Crystal record: SmMn4Sn6 (C2)

The starting structure is that of SmRu4Sn6 (I-42m), with Ru replaced by Mn.

Method
VASP relaxed the atoms and the lattice in PBE, with PBE PAW potentials (Mn_pv, Sn_d, Sm_3), a 520 eV cutoff, Gaussian smearing of 0.1 eV and 5×5×3 k-points along the computed cell's own vectors. The spins are collinear and spin–orbit coupling is left out, so no moment has an orbital part. An atom's moment is the part within a sphere round it, so the atoms' moments needn't add up to the cell's. In a test, such moments on V to Ni lay typically 0.2 to 0.4 μB from measured ordered moments. In a test, a search of spin orders like the one below ended with antiparallel spins for three in four known antiferromagnets, and with parallel ones for seven in eight ferromagnets.

Computing times, on virtual CPUs of a shared Intel Xeon server
Method | k-points | Work | Runs | Total CPU time
PBE (VASP) | 5×5×3 | 1 cell of 22 atoms, relaxed | 9 | 11 h
A total includes any relaxation, mostly from another method's geometry, and further runs for band edges, spin states, other properties or references, whose cells and meshes can differ.

The relaxed crystal lies within 0.1 Å of the higher symmetry I-42m. In a test of crystals so near a higher symmetry, about one in twenty had stopped over 1 meV per atom short of its minimum. The 4f electrons of Sm are frozen in the core, as in Sm³⁺, so no computed moment includes theirs. By Hund's rules the free ion has 0.71 μB, from spin and orbit together, and a crystal's field can lower that. The PBE formation energy is against the pure elements, each relaxed by the same method, and has no fitted corrections. In a test on known compounds, such values lay typically 0.05 eV per atom from measured enthalpies, and over 0.18 in one case of ten. It doesn't show whether the crystal is stable against other compounds.

Structure
The crystal is monoclinic (C2). Its 22-atom cell in POSCAR format:
SmMn4Sn6
1.0
3.432 -3.4464 -4.8125
-3.432 -3.4464 4.8125
-6.8982 0 -9.6496
Mn Sn Sm
8 12 2
Direct
0.948 0.3636 0.6397
0.4829 0.2048 0.7946
0.7048 0.9829 0.7054
0.8636 0.448 0.8603
0.448 0.8636 0.1397
0.9829 0.7048 0.2946
0.2048 0.4829 0.2054
0.3636 0.948 0.3603
0.505 0.505 0
0.5738 0.0523 0.9526
0.5523 0.0738 0.5474
0.7328 0.6373 0.7381
0.1373 0.2328 0.7619
0.2496 0.7496 0.75
0.005 0.005 0.5
0.0738 0.5523 0.4526
0.0523 0.5738 0.0474
0.2328 0.1373 0.2381
0.6373 0.7328 0.2619
0.7496 0.2496 0.25
0.9999 0.9999 0
0.4999 0.4999 0.5

Spin moments in μB, without the 4f electrons of Sm, in the same order of atoms:
PBE: 2.14 2.19 2.19 2.14 −2.14 −2.19 −2.19 −2.14 0.00 −0.02 −0.02 −0.09 −0.09 −0.06 0.00 0.02 0.02 0.09 0.09 0.06 0.00 0.00

Results
Net spin moment of the 22-atom cell, without the 4f electrons of Sm: PBE gives 0.00 μB
Formation energy: PBE gives −0.090 eV/atom
Volume: PBE gives 20.78 Å³ per atom

In PBE the state given has antiparallel spins that cancel, and no gap or one of under 0.1 eV. Its spins started with sizes of 4 μB on Mn. The cell was doubled to hold this order. The crystal was first relaxed from a start with parallel spins, and two other patterns of signs were then tried at that geometry. The lower lay 28 meV per atom of Mn below the first state, so it was relaxed in its turn and is the one given. The first had parallel spins, with a net moment of 11.75 μB for this cell. An order that wasn't tried may lie lower. The relaxation kept the symmetry of the atoms and their starting spins. Any distortions of under 0.02 Å were then averaged out. The crystal started in the space group I-42m and ended in C2. That change may belong to this one state at 0 K, and need not be seen in a sample.